Computed properties of ZrCr3B2 (P6/mmm)

This crystal was derived from ScCo3B2 (P6/mmm) by replacing Sc by Zr, then replacing Co by Cr.

GPAW relaxed the cell in PBE, with GPAW's PBE PAW data sets, plane waves to 650 eV, Gaussian smearing of 0.1 eV. A copy was also relaxed with the machine-learned potential PET-OMat-S and PBEsol (VASP).

Computing times, on virtual CPUs of a shared server
Method | k-points | One run
PBE (GPAW) | 8×8×11 | 1.7 min on 2 CPUs
PBEsol (VASP) | 8×8×11 | not given
PET-OMat-S | n/a | under 1 s on 1 CPU
One run is the wall time to compute the 6-atom cell from scratch, at fixed geometry with those k-points, plus any analysis of its bands, orbitals and charges, which differs between methods.

A machine-learned potential finds that this structure, once disturbed, distorts and gains at least 40 meV per atom. The density of states is a broadened average over interpolated bands, and can be 20% or more from the value at the Fermi level itself. The properties listed below are for a state with no moment on Cr.

The crystal is hexagonal (P6/mmm). Its primitive cell in JSON:
{"lattice_angstrom": [[-4.2092, 0.0, 2.4302], [4.2092, 0.0, 2.4302], [0.0, 3.3675, 0.0]], "species": ["B", "B", "Zr", "Cr", "Cr", "Cr"], "fractional": [[0.3333, 0.6667, 0.0], [0.6667, 0.3333, 0.0], [0.0, 0.0, 0.0], [0.5, 0.0, 0.5], [0.0, 0.5, 0.5], [0.5, 0.5, 0.5]]}

At 0 K, PET-OMat-S finds it unstable, with imaginary vibration in a supercell of 48 atoms (down to 105i cm⁻¹).

Property | PBE | PET-OMat-S | PBEsol
Formation energy (eV/atom) | −0.261 | −0.292 | −0.287
Volume per atom (Å³) | 11.48 | 11.41 | 11.15
Bulk modulus (GPa) | n/a | 232 | n/a
Density of states at E_F (states/eV per atom) | 0.65 | n/a | 0.64

It has no band gap in PBE, and the states at the Fermi level are mainly Cr d.